Relaxed structures: GeSiO4

In GeSiO4, one Si atom in 4 was replaced by B, Al or Sb. All runs used one cell of 24 atoms, in which the atoms and the lattice relaxed.

GeSiO4 (P-421m), relaxed in PBE (GPAW):
{"group": "P-42_1m", "cell": {"a": 4.364, "c": 5.624}, "sites": [["Ge", "2c", 0, 0.5, 0.871], ["O", "4e", 0.1887, 0.6887, 0.1369], ["O", "4e", 0.1973, 0.6973, 0.6133], ["Si", "2c", 0, 0.5, 0.3793]]}

Al substituting for Si in GeSiO4 (P-421m), 1 in 4, relaxed in PBE (GPAW):
24
Lattice="-4.4071 4.4071 0 -4.3755 -4.3755 0 4.3913 -0.0158 5.6609" pbc="T T T"
Ge -4.383 -2.18 0.735
O -1.361 -0.827 0.75
O -3.03 0.843 0.75
Ge -4.399 2.211 0.723
O -3.014 -3.549 0.806
O -5.753 -0.81 0.806
O -3.48 -1.277 2.122
Si -2.196 0.008 2.114
O -0.911 1.293 2.122
Si -6.587 0.024 2.164
O -5.255 1.356 2.2
O -3.543 3.067 2.2
Si 0.008 -2.196 3.518
O -1.331 -0.857 3.467
O 1.348 0.84 3.461
O -3.061 0.873 3.467
Al -0.008 2.196 3.522
O -1.364 3.551 3.461
O -0.813 -3.016 4.879
O 0.829 -1.375 4.879
Ge 2.196 -0.008 4.911
O -3.526 -1.322 4.958
Ge -2.196 0.008 4.959
O -0.865 1.338 4.958

Sb substituting for Si in GeSiO4 (P-421m), 1 in 4, relaxed in PBE (GPAW):
24
Lattice="-4.4951 4.4951 0 -4.4682 -4.4682 0 4.4817 -0.0135 5.7878" pbc="T T T"
Ge -4.475 -2.227 0.654
O -3.074 -3.628 0.827
O -5.876 -0.827 0.827
O -1.39 -0.844 0.769
O -3.092 0.857 0.769
Ge -4.488 2.254 0.842
O -3.533 -1.286 2.051
O -0.948 1.299 2.051
Si -6.723 0.02 2.162
Si -2.241 0.007 2.151
O -5.357 1.386 2.278
O -3.62 3.123 2.278
O -1.381 -0.853 3.544
O 1.428 0.807 3.544
O -3.101 0.867 3.544
O -1.441 3.675 3.544
Si 0.007 -2.241 3.592
Sb -0.007 2.241 3.588
O -0.827 -3.074 4.959
O 0.84 -1.407 4.959
Ge -2.241 0.007 5.075
Ge 2.241 -0.007 5.078
O -3.583 -1.336 5.183
O -0.898 1.349 5.183
